Relaxed structures: Mg2SiO4

Films of Mg2SiO4 with (010) faces were cut to different thicknesses. Each has the bulk's composition, and bare surfaces. Indices refer to the conventional cell of the ordered crystal (Pbam). The in-plane lattice was held at the bulk's, and all atoms relaxed.

The (010) surface of Mg2SiO4 (Pbam), 4.4 Å film, relaxed in PBEsol (VASP):
7
Lattice="2.8153 0 0 0 5.0048 0 0 0 16.2346" pbc="T T F"
O 0 4.13 6.599
Mg 1.408 2.923 6.784
O 1.408 1.111 7.539
Si 0 0 8.117
O 1.408 3.894 8.695
Mg 1.408 2.082 9.451
O 0 0.875 9.636

The (010) surface of Mg2SiO4 (Pbam), 8.8 Å film, relaxed in PBEsol (VASP):
14
Lattice="2.8153 0 0 0 5.0048 0 0 0 20.6248" pbc="T T F"
O 0 4.051 6.562
Mg 1.408 2.868 6.863
O 1.408 1.042 7.463
Si 0 0.014 7.981
O 1.408 3.919 8.689
O 0 0.85 9.578
Mg 1.408 2.271 9.939
Mg 1.408 4.773 10.685
O 0 3.352 11.047
O 1.408 1.416 11.936
Si 0 2.517 12.644
O 1.408 3.544 13.162
Mg 1.408 0.365 13.762
O 0 1.549 14.063

The (010) surface of Mg2SiO4 (Pbam), 13.2 Å film, relaxed in PBEsol (VASP):
21
Lattice="2.8153 0 0 0 5.0048 0 0 0 25.0151" pbc="T T F"
O 0 4.132 6.516
Mg 1.408 2.942 6.808
O 1.408 1.122 7.444
Si 0 0.076 7.952
O 1.408 3.981 8.637
O 0 0.892 9.553
Mg 1.408 2.32 9.847
Mg 1.408 4.827 10.698
O 0 3.393 10.975
O 1.408 1.471 11.889
Si 0 2.502 12.508
O 1.408 3.533 13.127
O 0 1.611 14.04
Mg 1.408 0.177 14.317
Mg 1.408 2.684 15.168
O 0 4.113 15.462
O 1.408 1.024 16.378
Si 0 4.929 17.063
O 1.408 3.883 17.571
Mg 1.408 2.062 18.207
O 0 0.873 18.499
